Relaxed structures: PbSi2C3

A uniaxial stress strained PbSi2C3 along [010]. Positive strain is tensile. Indices refer to the conventional cell of the ordered crystal (Imm2). The atoms and the rest of the lattice relaxed, so that the only stress is the imposed one.

PbSi2C3 (Imm2), relaxed in PBE (GPAW):
{"group": "Imm2", "cell": {"a": 3.278, "b": 9.913, "c": 4.707}, "sites": [["C", "2b", 0, 0.5, 0.0733], ["C", "4d", 0, 0.1899, 0.9667], ["Pb", "2a", 0, 0, 0.2495], ["Si", "4d", 0, 0.3289, 0.2469]]}

PbSi2C3 (Imm2), +0.8% uniaxial strain along [010], relaxed in PBE (GPAW):
{"group": "Imm2", "cell": {"a": 3.278, "b": 9.992, "c": 4.692}, "sites": [["C", "2b", 0, 0.5, 0.0742], ["C", "4d", 0, 0.19, 0.9668], ["Pb", "2a", 0, 0, 0.2488], ["Si", "4d", 0, 0.329, 0.2467]]}

PbSi2C3 (Imm2), +1.6% uniaxial strain along [010], relaxed in PBE (GPAW):
{"group": "Imm2", "cell": {"a": 3.279, "b": 10.071, "c": 4.678}, "sites": [["C", "2b", 0, 0.5, 0.9249], ["C", "4d", 0, 0.19, 0.033], ["Pb", "2a", 0, 0, 0.7519], ["Si", "4d", 0, 0.3292, 0.7536]]}

PbSi2C3 (Imm2), +2.4% uniaxial strain along [010], relaxed in PBE (GPAW):
{"group": "Imm2", "cell": {"a": 3.279, "b": 10.151, "c": 4.663}, "sites": [["C", "2b", 0, 0.5, 0.076], ["C", "4d", 0, 0.19, 0.9671], ["Pb", "2a", 0, 0, 0.2475], ["Si", "4d", 0, 0.3293, 0.2461]]}

PbSi2C3 (Imm2), +2.4% uniaxial strain along [010], other dimensions held, relaxed in PBE (GPAW):
{"group": "Imm2", "cell": {"a": 3.278, "b": 10.151, "c": 4.707}, "sites": [["C", "2b", 0, 0.5, 0.9244], ["C", "4d", 0, 0.1902, 0.0328], ["Pb", "2a", 0, 0, 0.7521], ["Si", "4d", 0, 0.3293, 0.7539]]}
